Relaxed structures: Mg2CdZnO4

In Mg2CdZnO4, one Cd atom in 8 was replaced by Cu, Ag or Bi. All runs used one cell of 64 atoms, in which the atoms and the lattice relaxed.

Mg2CdZnO4 (I-42m), relaxed in GAM (VASP):
{"group": "I-42m", "cell": {"a": 4.79, "c": 9.453}, "sites": [["Cd", "2a", 0, 0, 0], ["Mg", "4d", 0, 0.5, 0.25], ["O", "8i", 0.2312, 0.2312, 0.6369], ["Zn", "2b", 0, 0, 0.5]]}

Cu substituting for Cd in Mg2CdZnO4 (I-42m), 1 in 8, spin-polarized, relaxed in r2SCAN (our DFT code):
{"group": "I-42m", "cell": {"a": 9.359, "c": 18.513}, "sites": [["Cd", "2b", 0, 0, 0.5], ["Cd", "4c", 0, 0.5, 0], ["Cd", "8i", 0.2487, 0.2487, 0.7501], ["Cu", "2a", 0, 0, 0], ["Mg", "16j", 0.0008, 0.2513, 0.3757], ["Mg", "16j", 0.0016, 0.2462, 0.1237], ["O", "8i", 0.115, 0.115, 0.681], ["O", "8i", 0.1154, 0.1154, 0.1839], ["O", "8i", 0.1232, 0.1232, 0.9368], ["O", "8i", 0.1377, 0.1377, 0.4335], ["O", "16j", 0.1135, 0.3825, 0.8185], ["O", "16j", 0.1346, 0.3646, 0.0672], ["Zn", "4d", 0, 0.5, 0.25], ["Zn", "4e", 0, 0, 0.2512], ["Zn", "8i", 0.2447, 0.2447, 0.9998]]}

Cu substituting for Cd in Mg2CdZnO4 (I-42m), 1 in 8, spin-polarized, relaxed in PBEsol (our DFT code):
{"group": "I-42m", "cell": {"a": 9.387, "c": 18.389}, "sites": [["Cd", "2b", 0, 0, 0.5], ["Cd", "4c", 0, 0.5, 0], ["Cd", "8i", 0.2489, 0.2489, 0.75], ["Cu", "2a", 0, 0, 0], ["Mg", "16j", 0.0008, 0.2512, 0.3756], ["Mg", "16j", 0.0013, 0.2462, 0.1235], ["O", "8i", 0.1152, 0.1152, 0.6814], ["O", "8i", 0.1155, 0.1155, 0.184], ["O", "8i", 0.1235, 0.1235, 0.9375], ["O", "8i", 0.1372, 0.1372, 0.4338], ["O", "16j", 0.1136, 0.3823, 0.8181], ["O", "16j", 0.1345, 0.3649, 0.067], ["Zn", "4d", 0, 0.5, 0.25], ["Zn", "4e", 0, 0, 0.2511], ["Zn", "8i", 0.2452, 0.2452, 0.9998]]}

Cu substituting for Cd in Mg2CdZnO4 (I-42m), 1 in 8, spin-polarized, relaxed in GAM (VASP):
{"group": "I-42m", "cell": {"a": 9.531, "c": 18.918}, "sites": [["Cd", "2b", 0, 0, 0.5], ["Cd", "4c", 0, 0.5, 0], ["Cd", "8i", 0.249, 0.249, 0.7501], ["Cu", "2a", 0, 0, 0], ["Mg", "16j", 0.0006, 0.2511, 0.3755], ["Mg", "16j", 0.0016, 0.2465, 0.1238], ["O", "8i", 0.1154, 0.1154, 0.6804], ["O", "8i", 0.1157, 0.1157, 0.1827], ["O", "8i", 0.1246, 0.1246, 0.9354], ["O", "8i", 0.137, 0.137, 0.4324], ["O", "16j", 0.1141, 0.3823, 0.8193], ["O", "16j", 0.1342, 0.3652, 0.0682], ["Zn", "4d", 0, 0.5, 0.25], ["Zn", "4e", 0, 0, 0.2509], ["Zn", "8i", 0.2455, 0.2455, 0.0001]]}

Ag substituting for Cd in Mg2CdZnO4 (I-42m), 1 in 8, spin-polarized, relaxed in r2SCAN (our DFT code):
{"group": "I-42m", "cell": {"a": 9.398, "c": 18.542}, "sites": [["Ag", "2a", 0, 0, 0], ["Cd", "2b", 0, 0, 0.5], ["Cd", "4c", 0, 0.5, 0], ["Cd", "8i", 0.249, 0.249, 0.7507], ["Mg", "16j", 0.0002, 0.2504, 0.3752], ["Mg", "16j", 0.0017, 0.2496, 0.1252], ["O", "8i", 0.1152, 0.1152, 0.682], ["O", "8i", 0.1158, 0.1158, 0.1835], ["O", "8i", 0.1353, 0.1353, 0.4329], ["O", "8i", 0.1367, 0.1367, 0.9304], ["O", "16j", 0.1145, 0.385, 0.8178], ["O", "16j", 0.1349, 0.3649, 0.5673], ["Zn", "4d", 0, 0.5, 0.25], ["Zn", "4e", 0, 0, 0.2504], ["Zn", "8i", 0.2481, 0.2481, 0.9998]]}

Ag substituting for Cd in Mg2CdZnO4 (I-42m), 1 in 8, spin-polarized, relaxed in PBEsol (our DFT code):
{"group": "I-42m", "cell": {"a": 9.414, "c": 18.457}, "sites": [["Ag", "2a", 0, 0, 0], ["Cd", "2b", 0, 0, 0.5], ["Cd", "4c", 0, 0.5, 0], ["Cd", "8i", 0.2489, 0.2489, 0.7507], ["Mg", "16j", 0.0003, 0.2504, 0.3752], ["Mg", "16j", 0.0017, 0.2494, 0.1251], ["O", "8i", 0.1154, 0.1154, 0.6823], ["O", "8i", 0.116, 0.116, 0.1839], ["O", "8i", 0.1352, 0.1352, 0.4333], ["O", "8i", 0.1362, 0.1362, 0.931], ["O", "16j", 0.1146, 0.3846, 0.8175], ["O", "16j", 0.1347, 0.365, 0.5669], ["Zn", "4d", 0, 0.5, 0.25], ["Zn", "4e", 0, 0, 0.2504], ["Zn", "8i", 0.248, 0.248, 0.9998]]}

Ag substituting for Cd in Mg2CdZnO4 (I-42m), 1 in 8, spin-polarized, relaxed in GAM (VASP):
{"group": "I-42m", "cell": {"a": 9.567, "c": 18.967}, "sites": [["Ag", "2a", 0, 0, 0], ["Cd", "2b", 0, 0, 0.5], ["Cd", "4c", 0, 0.5, 0], ["Cd", "8i", 0.2493, 0.2493, 0.7506], ["Mg", "16j", 0.0001, 0.2503, 0.375], ["Mg", "16j", 0.0013, 0.2499, 0.1252], ["O", "8i", 0.1156, 0.1156, 0.6814], ["O", "8i", 0.1161, 0.1161, 0.1823], ["O", "8i", 0.1345, 0.1345, 0.4318], ["O", "8i", 0.1378, 0.1378, 0.9291], ["O", "16j", 0.1151, 0.3847, 0.8185], ["O", "16j", 0.1343, 0.3653, 0.5683], ["Zn", "4d", 0, 0.5, 0.25], ["Zn", "4e", 0, 0, 0.2502], ["Zn", "8i", 0.2488, 0.2488, 0.0001]]}

Bi substituting for Cd in Mg2CdZnO4 (I-42m), 1 in 8, relaxed in r2SCAN (our DFT code):
{"group": "I-42m", "cell": {"a": 9.446, "c": 18.592}, "sites": [["Bi", "2a", 0, 0, 0], ["Cd", "2b", 0, 0, 0.5], ["Cd", "4c", 0, 0.5, 0], ["Cd", "8i", 0.2491, 0.2491, 0.2495], ["Mg", "16j", 0.0001, 0.2544, 0.1275], ["Mg", "16j", 0.0006, 0.2492, 0.6253], ["O", "8i", 0.1142, 0.1142, 0.181], ["O", "8i", 0.1152, 0.1152, 0.6828], ["O", "8i", 0.1346, 0.1346, 0.4321], ["O", "8i", 0.1374, 0.1374, 0.9312], ["O", "16j", 0.1134, 0.3832, 0.3171], ["O", "16j", 0.1343, 0.3646, 0.0677], ["Zn", "4d", 0, 0.5, 0.25], ["Zn", "4e", 0, 0, 0.2499], ["Zn", "8i", 0.2453, 0.2453, 0.5011]]}

Bi substituting for Cd in Mg2CdZnO4 (I-42m), 1 in 8, relaxed in PBEsol (our DFT code):
{"group": "I-42m", "cell": {"a": 9.461, "c": 18.513}, "sites": [["Bi", "2a", 0, 0, 0], ["Cd", "2b", 0, 0, 0.5], ["Cd", "4c", 0, 0.5, 0], ["Cd", "8i", 0.2491, 0.2491, 0.2494], ["Mg", "16j", 0, 0.2546, 0.1276], ["Mg", "16j", 0.0006, 0.2491, 0.6253], ["O", "8i", 0.1143, 0.1143, 0.1813], ["O", "8i", 0.1154, 0.1154, 0.6831], ["O", "8i", 0.1344, 0.1344, 0.4326], ["O", "8i", 0.1374, 0.1374, 0.9313], ["O", "16j", 0.1135, 0.3827, 0.3166], ["O", "16j", 0.134, 0.3648, 0.0674], ["Zn", "4d", 0, 0.5, 0.25], ["Zn", "4e", 0, 0, 0.2499], ["Zn", "8i", 0.2456, 0.2456, 0.5012]]}

Bi substituting for Cd in Mg2CdZnO4 (I-42m), 1 in 8, relaxed in GAM (VASP):
{"group": "I-42m", "cell": {"a": 9.616, "c": 19.008}, "sites": [["Bi", "2a", 0, 0, 0], ["Cd", "2b", 0, 0, 0.5], ["Cd", "4c", 0, 0.5, 0], ["Cd", "8i", 0.2496, 0.2496, 0.2497], ["Mg", "16j", 0.0003, 0.2493, 0.6254], ["Mg", "16j", 0.0008, 0.2541, 0.1273], ["O", "8i", 0.1149, 0.1149, 0.1805], ["O", "8i", 0.1156, 0.1156, 0.6817], ["O", "8i", 0.1343, 0.1343, 0.4313], ["O", "8i", 0.1356, 0.1356, 0.931], ["O", "16j", 0.1143, 0.3834, 0.3182], ["O", "16j", 0.1341, 0.3652, 0.0685], ["Zn", "4d", 0, 0.5, 0.25], ["Zn", "4e", 0, 0, 0.25], ["Zn", "8i", 0.2453, 0.2453, 0.501]]}
